Relaxed structures: VMn3Te8

In VMn3Te8, every Mn atom was replaced by Ti or Re. Each began in the structure of VMn3Te8, and the atoms and the lattice relaxed within its symmetry.

VTi3Te8 (R-3m), spin-polarized, relaxed in rev-vdW-DF2 (VASP):
{"group": "R-3m", "cell": {"a": 7.378, "c": 20.601}, "sites": [["Te", "6c", 0, 0, 0.2522], ["Te", "18h", 0.0039, 0.502, 0.2511], ["Ti", "9d", 0, 0.5, 0.5], ["V", "3b", 0, 0, 0.5]]}

VRe3Te8 (R-3m), held on the lattice of VMn3Te8, spin-polarized, relaxed in rev-vdW-DF2 (VASP):
{"group": "R-3m", "cell": {"a": 7.476, "c": 19.161}, "sites": [["Re", "9d", 0, 0.5, 0.5], ["Te", "6c", 0, 0, 0.2524], ["Te", "18h", 0.0008, 0.5004, 0.2532], ["V", "3b", 0, 0, 0.5]]}
